Relaxed structures: RbNbSe3

One point defect at a time was put into RbNbSe3: Rb vacancy; Nb vacancy. The perfect cell has 30 atoms. Its lattice was held, and the atoms relaxed.

RbNbSe3 (Pm), relaxed in PBEsol (GPAW):
{"group": "Pm", "cell": {"a": 5.291, "b": 4.827, "c": 5.291, "beta": 93.33}, "sites": [["Nb", "1a", 0.0387, 0, 0.9609], ["Rb", "1b", 0.4715, 0.5, 0.5285], ["Se", "1a", 0.4825, 0, 0.0269], ["Se", "1a", 0.9733, 0, 0.5174], ["Se", "1b", 0.9259, 0.5, 0.0743]]}

A neutral Rb vacancy in RbNbSe3 (Pm), 30-atom cell, relaxed in PBEsol (GPAW):
29
Lattice="-4.8273 0 7.697 -4.8273 0 -7.697 0 -10.8936 3.8485" pbc="T T T"
Se -4.823 -5.478 -5.57
Se -4.785 -1.752 -5.59
Nb -4.817 -3.592 -4.142
Rb -7.241 -0.001 -3.608
Se -4.786 -1.854 -1.764
Se -4.785 -9.143 -1.74
Se -4.827 -5.417 -1.725
Nb -4.816 -7.299 -0.294
Rb -7.241 -3.633 0.214
Rb -2.414 -3.625 0.24
Se -7.241 -7.294 0.542
Se -2.414 -7.245 0.56
Se -2.414 0.001 0.59
Se -4.785 -9.042 2.079
Se -4.831 -5.478 2.127
Se -4.869 -1.752 2.107
Nb -4.816 -10.892 3.522
Nb -4.838 -3.592 3.555
Rb -7.241 -7.267 4.06
Rb -2.414 -7.264 4.089
Se -7.241 -10.892 4.339
Se -7.241 -3.644 4.406
Se -2.414 -3.601 4.394
Se -4.868 -1.854 5.933
Se -4.87 -9.143 5.957
Se -4.828 -5.417 5.972
Nb -4.839 -7.299 7.403
Se -4.87 -9.042 9.776
Nb -4.839 -10.892 11.219

A neutral Nb vacancy in RbNbSe3 (Pm), 30-atom cell, spin-polarized, relaxed in PBEsol (GPAW):
29
Lattice="-4.8273 0 7.697 -4.8273 0 -7.697 0 -10.8936 3.8485" pbc="T T T"
Se -4.7 -1.6 -5.759
Se -4.701 -5.395 -5.513
Nb -4.718 -3.4 -4.218
Se -5.837 -2.049 -2.086
Se -4.74 -5.225 -1.746
Se -4.679 -8.945 -1.569
Nb -4.768 -6.986 -0.229
Se -2.314 -0.054 0.165
Rb -7.251 -3.736 0.328
Rb -2.359 -3.568 0.254
Rb -2.404 -10.752 0.357
Se -7.136 -7.219 0.599
Se -7.216 -0.054 0.561
Se -2.453 -7.179 0.807
Se -4.799 -1.842 1.97
Se -4.867 -5.543 2.284
Se -5.557 -10.67 2.761
Nb -4.82 -3.489 3.588
Rb -2.362 -7.384 4.22
Rb -7.225 -7.188 4.158
Se -2.344 -3.861 4.172
Se -7.252 -3.351 4.471
Se -4.535 -1.785 5.688
Se -4.951 -8.963 6.068
Se -4.845 -5.322 6.115
Nb -4.813 -0.026 7.243
Rb -2.493 -10.674 7.472
Nb -4.84 -7.172 7.581
Se -4.652 -8.932 9.802
